LiAgP2S6 (C2)

LiAgP2S6 was derived from LiAgP2Te6 (C2; itself made from AgPS3 by substitution) by replacing Te by S.

The geometry is from PBEsol (GPAW, 500 eV cutoff) under symmetry constraints. Single-point runs followed with PBE (VASP).

Computing times, on virtual CPUs of a shared server
Method | k-points | One run
PBEsol (GPAW) | 4×4×5 | 3.1 min on 2 CPUs
PBE (VASP) | 4×4×5 | not given
One run is the wall time to compute the 10-atom cell from scratch, at fixed geometry with those k-points, plus any analysis of its bands, orbitals and charges, which differs between methods.

The formation energy's elemental references include orthorhombic P and the S8 molecule.

Band gap (eV): PBEsol gives 1.16, PBE gives 1.21
Formation energy (eV/atom): PBEsol gives −0.391
Volume per atom (Å³): PBEsol gives 20.21
Harmonic-mean electron mass (m_e): PBE gives 2.272

In PBEsol the gap is indirect; the valence edge is mainly S p and Ag d. The machine-learned potential SevenNet-0 has no result, as it relaxes the parent to another structure.

The crystal is monoclinic (C2). Its primitive cell in POSCAR format:
LiAgP2S6
1.0
5.5914 -3.4135 0.1774
5.5914 3.4135 0.1774
-4.1196 0 5.1628
Li P Ag S
1 2 1 6
Direct
0.2646 0.7354 0
0.3451 0.3446 0.2762
0.6554 0.6549 0.7238
0.7322 0.2678 0
0.7053 0.706 0.0738
0.294 0.2947 0.9262
0.7297 0.2703 0.5
0.2703 0.7297 0.5
0.8229 0.8195 0.6904
0.1805 0.1771 0.3096

Li has 4 S at 2.55 to 2.60 Å; Ag has 4 S at 2.58 to 2.59 Å; P has 4 S at 2.00 to 2.14 Å.